Relaxed structures: PdSi

Films of PdSi with (010) faces were cut to different thicknesses. Each has the bulk's composition, and bare surfaces. The in-plane lattice was held at the bulk's, and all atoms relaxed.

The (010) surface of PdSi (Pnma), 3.4 Å film, relaxed in PBEsol (VASP):
8
Lattice="6.0874 0 0 0 5.5435 0 0 0 14.7232" pbc="T T F"
Si 2.75 1.004 6.622
Si 0.293 3.775 6.622
Pd 4.896 0.054 6.732
Pd 4.235 2.825 6.732
Pd 1.853 2.718 7.991
Pd 1.191 5.49 7.991
Si 5.794 1.768 8.101
Si 3.337 4.54 8.101

The (010) surface of PdSi (Pnma), 8.6 Å film, relaxed in PBEsol (VASP):
20
Lattice="6.0874 0 0 0 5.5435 0 0 0 19.8929" pbc="T T F"
Si 2.702 0.974 6.615
Si 0.342 3.746 6.615
Pd 4.933 0.056 6.689
Pd 4.198 2.827 6.689
Si 5.654 1.773 8.203
Si 3.477 4.545 8.203
Pd 1.865 2.74 8.258
Pd 1.178 5.512 8.258
Pd 4.913 0.028 9.946
Si 2.617 0.978 9.946
Pd 4.218 2.8 9.946
Si 0.427 3.75 9.946
Pd 1.865 2.74 11.635
Pd 1.178 5.512 11.635
Si 5.654 1.773 11.69
Si 3.477 4.545 11.69
Pd 4.933 0.056 13.204
Pd 4.198 2.827 13.204
Si 2.702 0.974 13.278
Si 0.342 3.746 13.278
